Relaxed structures: Ta2Nb4O15

In Ta2Nb4O15, every O atom was replaced by S or Se. Each began in the structure of Ta2Nb4O15, and the atoms and the lattice relaxed within its symmetry.

Ta2Nb4S15 (Cm), relaxed in PBEsol (VASP):
{"group": "Cm", "cell": {"a": 15.221, "b": 8.44, "c": 8.508, "beta": 120.57}, "sites": [["Nb", "2a", 0.2262, 0.5, 0.4663], ["Nb", "2a", 0.2373, 0, 0.981], ["Nb", "2a", 0.3038, 0.5, 0.0364], ["Nb", "2a", 0.3161, 0, 0.5898], ["S", "2a", 0.0486, 0, 0.8329], ["S", "2a", 0.1857, 0, 0.6441], ["S", "2a", 0.1985, 0.5, 0.7084], ["S", "2a", 0.2759, 0, 0.2943], ["S", "2a", 0.3294, 0.5, 0.3235], ["S", "2a", 0.4838, 0.5, 0.1208], ["S", "2a", 0.484, 0, 0.8667], ["S", "4b", 0.1177, 0.3076, 0.2822], ["S", "4b", 0.1687, 0.2725, 0.9616], ["S", "4b", 0.365, 0.2759, 0.6536], ["S", "4b", 0.3681, 0.216, 0.0417], ["Ta", "4b", 0.0109, 0.226, 0.9683]]}

Ta2Nb4Se15 (Cm), relaxed in PBEsol (VASP):
{"group": "Cm", "cell": {"a": 16.013, "b": 8.905, "c": 8.877, "beta": 120.58}, "sites": [["Nb", "2a", 0.1818, 0.5, 0.4069], ["Nb", "2a", 0.1945, 0, 0.9615], ["Nb", "2a", 0.2623, 0.5, 0.0237], ["Nb", "2a", 0.2744, 0, 0.5336], ["Se", "2a", 0.01, 0.5, 0.1364], ["Se", "2a", 0.0145, 0, 0.8776], ["Se", "2a", 0.1675, 0, 0.6696], ["Se", "2a", 0.2295, 0.5, 0.7059], ["Se", "2a", 0.3051, 0, 0.2908], ["Se", "2a", 0.3167, 0.5, 0.3606], ["Se", "2a", 0.4527, 0.5, 0.1744], ["Se", "4b", 0.1292, 0.2869, 0.9517], ["Se", "4b", 0.1392, 0.222, 0.3466], ["Se", "4b", 0.3291, 0.2286, 0.0366], ["Se", "4b", 0.3829, 0.1926, 0.719], ["Ta", "4b", 0.49, 0.2738, 0.0358]]}
